Relaxed structures: Cs2MnTe2

In Cs2MnTe2, one Mn atom in 6 was replaced by Fe, Cu or Ag. All runs used one cell of 30 atoms, in which the atoms and the lattice relaxed.

Fe substituting for Mn in Cs2MnTe2 (C2/c), 1 in 6, spin-polarized, relaxed in r2SCAN:
{"group": "C2", "cell": {"a": 10.728, "b": 15.401, "c": 16.408, "beta": 102.48}, "sites": [["Cs", "4c", 0.0307, 0.8956, 0.6416], ["Cs", "4c", 0.031, 0.1047, 0.1394], ["Cs", "4c", 0.1359, 0.6051, 0.1921], ["Cs", "4c", 0.1373, 0.3953, 0.6937], ["Cs", "4c", 0.1971, 0.6041, 0.4735], ["Cs", "4c", 0.1979, 0.3951, 0.9737], ["Fe", "2a", 0, 0.7501, 0], ["Mn", "2b", 0, 0.25, 0.5], ["Mn", "4c", 0.1667, 0.25, 0.3334], ["Mn", "4c", 0.167, 0.75, 0.8333], ["Te", "4c", 0.0345, 0.849, 0.1397], ["Te", "4c", 0.0377, 0.1508, 0.6439], ["Te", "4c", 0.1283, 0.3489, 0.1895], ["Te", "4c", 0.1288, 0.6509, 0.6896], ["Te", "4c", 0.1984, 0.6513, 0.9765], ["Te", "4c", 0.2046, 0.3491, 0.4771]]}

Fe substituting for Mn in Cs2MnTe2 (C2/c), 1 in 6, spin-polarized, relaxed in PBE:
{"group": "C2", "cell": {"a": 10.749, "b": 15.447, "c": 16.372, "beta": 101.8}, "sites": [["Cs", "4c", 0.0327, 0.8946, 0.6423], ["Cs", "4c", 0.0335, 0.1053, 0.1408], ["Cs", "4c", 0.1341, 0.606, 0.1912], ["Cs", "4c", 0.135, 0.3945, 0.6925], ["Cs", "4c", 0.199, 0.6049, 0.4744], ["Cs", "4c", 0.1998, 0.3946, 0.9746], ["Fe", "2a", 0, 0.7503, 0], ["Mn", "2b", 0, 0.2498, 0.5], ["Mn", "4c", 0.1665, 0.2499, 0.3335], ["Mn", "4c", 0.1672, 0.7501, 0.8331], ["Te", "4c", 0.033, 0.8475, 0.1391], ["Te", "4c", 0.0361, 0.1516, 0.643], ["Te", "4c", 0.1298, 0.348, 0.1904], ["Te", "4c", 0.1306, 0.6517, 0.6903], ["Te", "4c", 0.1971, 0.6531, 0.9758], ["Te", "4c", 0.2029, 0.348, 0.4764]]}

Cu substituting for Mn in Cs2MnTe2 (C2/c), 1 in 6, spin-polarized, relaxed in r2SCAN:
{"group": "C2", "cell": {"a": 10.702, "b": 15.395, "c": 16.417, "beta": 102.96}, "sites": [["Cs", "4c", 0.0276, 0.1054, 0.1384], ["Cs", "4c", 0.0328, 0.8965, 0.642], ["Cs", "4c", 0.1323, 0.6066, 0.1882], ["Cs", "4c", 0.1416, 0.3948, 0.6949], ["Cs", "4c", 0.1964, 0.6037, 0.4725], ["Cs", "4c", 0.2022, 0.3928, 0.9738], ["Cu", "2a", 0, 0.7499, 0], ["Mn", "2b", 0, 0.2501, 0.5], ["Mn", "4c", 0.1649, 0.25, 0.334], ["Mn", "4c", 0.1703, 0.75, 0.8313], ["Te", "4c", 0.0262, 0.8489, 0.1367], ["Te", "4c", 0.0399, 0.1511, 0.6444], ["Te", "4c", 0.126, 0.3495, 0.1904], ["Te", "4c", 0.1313, 0.6501, 0.689], ["Te", "4c", 0.1928, 0.6514, 0.9726], ["Te", "4c", 0.2051, 0.349, 0.4778]]}

Cu substituting for Mn in Cs2MnTe2 (C2/c), 1 in 6, spin-polarized, relaxed in PBE:
{"group": "C2", "cell": {"a": 10.734, "b": 15.435, "c": 16.409, "beta": 102.35}, "sites": [["Cs", "4c", 0.0286, 0.1053, 0.1403], ["Cs", "4c", 0.0347, 0.8959, 0.6418], ["Cs", "4c", 0.1291, 0.6077, 0.186], ["Cs", "4c", 0.1395, 0.3942, 0.6932], ["Cs", "4c", 0.1979, 0.605, 0.4727], ["Cs", "4c", 0.206, 0.3919, 0.9748], ["Cu", "2a", 0, 0.75, 0], ["Mn", "2b", 0, 0.25, 0.5], ["Mn", "4c", 0.1641, 0.2501, 0.3342], ["Mn", "4c", 0.1719, 0.75, 0.8298], ["Te", "4c", 0.0246, 0.847, 0.1392], ["Te", "4c", 0.0387, 0.1521, 0.6433], ["Te", "4c", 0.127, 0.3487, 0.1918], ["Te", "4c", 0.1343, 0.6508, 0.6893], ["Te", "4c", 0.1956, 0.6532, 0.9707], ["Te", "4c", 0.203, 0.3482, 0.4769]]}

Ag substituting for Mn in Cs2MnTe2 (C2/c), 1 in 6, spin-polarized, relaxed in r2SCAN:
{"group": "C2", "cell": {"a": 10.751, "b": 15.422, "c": 16.522, "beta": 103.35}, "sites": [["Ag", "2a", 0, 0.7483, 0], ["Cs", "4c", 0.0234, 0.1047, 0.1413], ["Cs", "4c", 0.0344, 0.8976, 0.6385], ["Cs", "4c", 0.1308, 0.6064, 0.1872], ["Cs", "4c", 0.1407, 0.3965, 0.6935], ["Cs", "4c", 0.1969, 0.6052, 0.4721], ["Cs", "4c", 0.2046, 0.3896, 0.9735], ["Mn", "2b", 0, 0.2511, 0.5], ["Mn", "4c", 0.1634, 0.2508, 0.3346], ["Mn", "4c", 0.1722, 0.7495, 0.8293], ["Te", "4c", 0.0252, 0.8507, 0.1464], ["Te", "4c", 0.041, 0.1525, 0.6437], ["Te", "4c", 0.1253, 0.3494, 0.1911], ["Te", "4c", 0.1329, 0.6511, 0.6872], ["Te", "4c", 0.2036, 0.3501, 0.4776], ["Te", "4c", 0.2045, 0.6461, 0.9675]]}

Ag substituting for Mn in Cs2MnTe2 (C2/c), 1 in 6, spin-polarized, relaxed in PBE:
{"group": "C2", "cell": {"a": 10.788, "b": 15.449, "c": 16.532, "beta": 102.77}, "sites": [["Ag", "2a", 0, 0.7482, 0], ["Cs", "4c", 0.0235, 0.1044, 0.1429], ["Cs", "4c", 0.0362, 0.897, 0.6383], ["Cs", "4c", 0.1266, 0.6071, 0.1857], ["Cs", "4c", 0.1401, 0.3955, 0.6922], ["Cs", "4c", 0.1981, 0.6066, 0.4723], ["Cs", "4c", 0.2083, 0.3896, 0.975], ["Mn", "2b", 0, 0.2511, 0.5], ["Mn", "4c", 0.1624, 0.2508, 0.3349], ["Mn", "4c", 0.1746, 0.7495, 0.8276], ["Te", "4c", 0.023, 0.8487, 0.1489], ["Te", "4c", 0.0397, 0.1534, 0.6424], ["Te", "4c", 0.1253, 0.3483, 0.1925], ["Te", "4c", 0.1361, 0.6519, 0.6873], ["Te", "4c", 0.2013, 0.3494, 0.4765], ["Te", "4c", 0.2077, 0.6483, 0.9657]]}
